Relaxed structures: SrSn2Ge2

In SrSn2Ge2, every Sn atom was replaced by Zn or Ga. Each began in the structure of SrSn2Ge2, and the atoms and the lattice relaxed within its symmetry.

SrSn2Ge2 (P-3m1), relaxed in LDA (VASP):
{"group": "P-3m1", "cell": {"a": 4.766, "c": 6.726}, "sites": [["Ge", "2d", "1/3", "2/3", 0.7517], ["Sn", "2d", "1/3", "2/3", 0.3472], ["Sr", "1a", 0, 0, 0]]}

SrSn2Ge2 (P-3m1), relaxed in SG4 (VASP):
{"group": "P-3m1", "cell": {"a": 4.786, "c": 6.776}, "sites": [["Ge", "2d", "1/3", "2/3", 0.7508], ["Sn", "2d", "1/3", "2/3", 0.3488], ["Sr", "1a", 0, 0, 0]]}

SrSn2Ge2 (P-3m1), relaxed in HSE06 (our DFT code):
{"group": "P-3m1", "cell": {"a": 4.812, "c": 7.0}, "sites": [["Ge", "2d", "1/3", "2/3", 0.7437], ["Sn", "2d", "1/3", "2/3", 0.3521], ["Sr", "1a", 0, 0, 0]]}

SrSn2Ge2 (P-3m1), relaxed in HSE12 (our DFT code):
{"group": "P-3m1", "cell": {"a": 4.804, "c": 6.994}, "sites": [["Ge", "2d", "1/3", "2/3", 0.7429], ["Sn", "2d", "1/3", "2/3", 0.3522], ["Sr", "1a", 0, 0, 0]]}

SrSn2Ge2 (P-3m1), relaxed in WC (SIESTA):
{"group": "P-3m1", "cell": {"a": 4.825, "c": 6.857}, "sites": [["Ge", "2d", "1/3", "2/3", 0.7526], ["Sn", "2d", "1/3", "2/3", 0.3497], ["Sr", "1a", 0, 0, 0]]}

SrZn2Ge2 (P-3m1), relaxed in r2SCAN (our DFT code):
{"group": "P-3m1", "cell": {"a": 4.152, "c": 7.599}, "sites": [["Ge", "2d", "1/3", "2/3", 0.7227], ["Sr", "1a", 0, 0, 0], ["Zn", "2d", "1/3", "2/3", 0.3937]]}

SrZn2Ge2 (P-3m1), relaxed in PBEsol (our DFT code):
{"group": "P-3m1", "cell": {"a": 4.126, "c": 7.496}, "sites": [["Ge", "2d", "1/3", "2/3", 0.7242], ["Sr", "1a", 0, 0, 0], ["Zn", "2d", "1/3", "2/3", 0.3904]]}

SrZn2Ge2 (P-3m1), relaxed in LDA (VASP):
{"group": "P-3m1", "cell": {"a": 4.103, "c": 7.35}, "sites": [["Ge", "2d", "1/3", "2/3", 0.7238], ["Sr", "1a", 0, 0, 0], ["Zn", "2d", "1/3", "2/3", 0.3853]]}

SrZn2Ge2 (P-3m1), relaxed in SG4 (VASP):
{"group": "P-3m1", "cell": {"a": 4.116, "c": 7.542}, "sites": [["Ge", "2d", "1/3", "2/3", 0.7247], ["Sr", "1a", 0, 0, 0], ["Zn", "2d", "1/3", "2/3", 0.3928]]}

SrZn2Ge2 (P-3m1), relaxed in HSE06 (our DFT code):
{"group": "P-3m1", "cell": {"a": 4.156, "c": 7.763}, "sites": [["Ge", "2d", "1/3", "2/3", 0.725], ["Sr", "1a", 0, 0, 0], ["Zn", "2d", "1/3", "2/3", 0.3986]]}

SrZn2Ge2 (P-3m1), relaxed in HSE12 (our DFT code):
{"group": "P-3m1", "cell": {"a": 4.143, "c": 7.797}, "sites": [["Ge", "2d", "1/3", "2/3", 0.7254], ["Sr", "1a", 0, 0, 0], ["Zn", "2d", "1/3", "2/3", 0.4019]]}

SrZn2Ge2 (P-3m1), relaxed in WC (SIESTA):
{"group": "P-3m1", "cell": {"a": 4.118, "c": 7.58}, "sites": [["Ge", "2d", "1/3", "2/3", 0.7284], ["Sr", "1a", 0, 0, 0], ["Zn", "2d", "1/3", "2/3", 0.3967]]}

SrGa2Ge2 (P-3m1), relaxed in PBEsol (our DFT code):
{"group": "P-3m1", "cell": {"a": 4.223, "c": 7.358}, "sites": [["Ga", "2d", "1/3", "2/3", 0.365], ["Ge", "2d", "1/3", "2/3", 0.7295], ["Sr", "1a", 0, 0, 0]]}

SrGa2Ge2 (P-3m1), relaxed in LDA (VASP):
{"group": "P-3m1", "cell": {"a": 4.19, "c": 7.267}, "sites": [["Ga", "2d", "1/3", "2/3", 0.3636], ["Ge", "2d", "1/3", "2/3", 0.7301], ["Sr", "1a", 0, 0, 0]]}

SrGa2Ge2 (P-3m1), relaxed in SG4 (VASP):
{"group": "P-3m1", "cell": {"a": 4.218, "c": 7.356}, "sites": [["Ga", "2d", "1/3", "2/3", 0.3658], ["Ge", "2d", "1/3", "2/3", 0.7293], ["Sr", "1a", 0, 0, 0]]}

SrGa2Ge2 (P-3m1), relaxed in HSE06 (our DFT code):
{"group": "P-3m1", "cell": {"a": 4.249, "c": 7.488}, "sites": [["Ga", "2d", "1/3", "2/3", 0.365], ["Ge", "2d", "1/3", "2/3", 0.7266], ["Sr", "1a", 0, 0, 0]]}

SrGa2Ge2 (P-3m1), relaxed in HSE12 (our DFT code):
{"group": "P-3m1", "cell": {"a": 4.236, "c": 7.493}, "sites": [["Ga", "2d", "1/3", "2/3", 0.3654], ["Ge", "2d", "1/3", "2/3", 0.7263], ["Sr", "1a", 0, 0, 0]]}

SrGa2Ge2 (P-3m1), relaxed in WC (SIESTA):
{"group": "P-3m1", "cell": {"a": 4.258, "c": 7.349}, "sites": [["Ga", "2d", "1/3", "2/3", 0.3644], ["Ge", "2d", "1/3", "2/3", 0.7315], ["Sr", "1a", 0, 0, 0]]}

SrZn2Ge2 (P-3m1), held on the lattice of SrSn2Ge2, relaxed in r2SCAN (our DFT code):
{"group": "P-3m1", "cell": {"a": 4.824, "c": 6.972}, "sites": [["Ge", "2d", "1/3", "2/3", 0.7098], ["Sr", "1a", 0, 0, 0], ["Zn", "2d", "1/3", "2/3", 0.3342]]}

SrZn2Ge2 (P-3m1), held on the lattice of SrSn2Ge2, relaxed in PBEsol (our DFT code):
{"group": "P-3m1", "cell": {"a": 4.794, "c": 6.813}, "sites": [["Ge", "2d", "1/3", "2/3", 0.7119], ["Sr", "1a", 0, 0, 0], ["Zn", "2d", "1/3", "2/3", 0.3267]]}

SrZn2Ge2 (P-3m1), held on the lattice of SrSn2Ge2, relaxed in LDA (VASP):
{"group": "P-3m1", "cell": {"a": 4.766, "c": 6.725}, "sites": [["Ge", "2d", "1/3", "2/3", 0.7122], ["Sr", "1a", 0, 0, 0], ["Zn", "2d", "1/3", "2/3", 0.3244]]}

SrZn2Ge2 (P-3m1), held on the lattice of SrSn2Ge2, relaxed in SG4 (VASP):
{"group": "P-3m1", "cell": {"a": 4.786, "c": 6.775}, "sites": [["Ge", "2d", "1/3", "2/3", 0.7134], ["Sr", "1a", 0, 0, 0], ["Zn", "2d", "1/3", "2/3", 0.326]]}

SrZn2Ge2 (P-3m1), held on the lattice of SrSn2Ge2, relaxed in HSE06 (our DFT code):
{"group": "P-3m1", "cell": {"a": 4.812, "c": 7.0}, "sites": [["Ge", "2d", "1/3", "2/3", 0.7129], ["Sr", "1a", 0, 0, 0], ["Zn", "2d", "1/3", "2/3", 0.3321]]}

SrZn2Ge2 (P-3m1), held on the lattice of SrSn2Ge2, relaxed in HSE12 (our DFT code):
{"group": "P-3m1", "cell": {"a": 4.804, "c": 6.992}, "sites": [["Ge", "2d", "1/3", "2/3", 0.7131], ["Sr", "1a", 0, 0, 0], ["Zn", "2d", "1/3", "2/3", 0.3313]]}

SrZn2Ge2 (P-3m1), held on the lattice of SrSn2Ge2, relaxed in WC (SIESTA):
{"group": "P-3m1", "cell": {"a": 4.825, "c": 6.855}, "sites": [["Ge", "2d", "1/3", "2/3", 0.7148], ["Sr", "1a", 0, 0, 0], ["Zn", "2d", "1/3", "2/3", 0.3245]]}
